Relaxed structures: TiWMoC2

In TiWMoC2, every Ti atom was replaced by Hf or Ta. Each began in the structure of TiWMoC2, and the atoms and the lattice relaxed within its symmetry.

TaWMoC2 (R3m), relaxed in r2SCAN:
{"group": "R3m", "cell": {"a": 3.066, "c": 22.117}, "sites": [["C", "3a", 0, 0, 0.3921], ["C", "3a", 0, 0, 0.6061], ["Mo", "3a", 0, 0, 0.0016], ["Ta", "3a", 0, 0, 0.78], ["W", "3a", 0, 0, 0.2202]]}

TaWMoC2 (R3m), relaxed in PBEsol:
{"group": "R3m", "cell": {"a": 3.05, "c": 21.996}, "sites": [["C", "3a", 0, 0, 0.3935], ["C", "3a", 0, 0, 0.6083], ["Mo", "3a", 0, 0, 0.9987], ["Ta", "3a", 0, 0, 0.22], ["W", "3a", 0, 0, 0.7795]]}

HfWMoC2 (R3m), held on the lattice of TiWMoC2, relaxed in r2SCAN:
{"group": "R3m", "cell": {"a": 3.021, "c": 22.096}, "sites": [["C", "3a", 0, 0, 0.3933], ["C", "3a", 0, 0, 0.6114], ["Hf", "3a", 0, 0, 0.2183], ["Mo", "3a", 0, 0, 0.9992], ["W", "3a", 0, 0, 0.7778]]}

HfWMoC2 (R3m), held on the lattice of TiWMoC2, relaxed in PBEsol:
{"group": "R3m", "cell": {"a": 3.002, "c": 21.975}, "sites": [["C", "3a", 0, 0, 0.393], ["C", "3a", 0, 0, 0.6114], ["Hf", "3a", 0, 0, 0.2185], ["Mo", "3a", 0, 0, 0.9993], ["W", "3a", 0, 0, 0.7778]]}
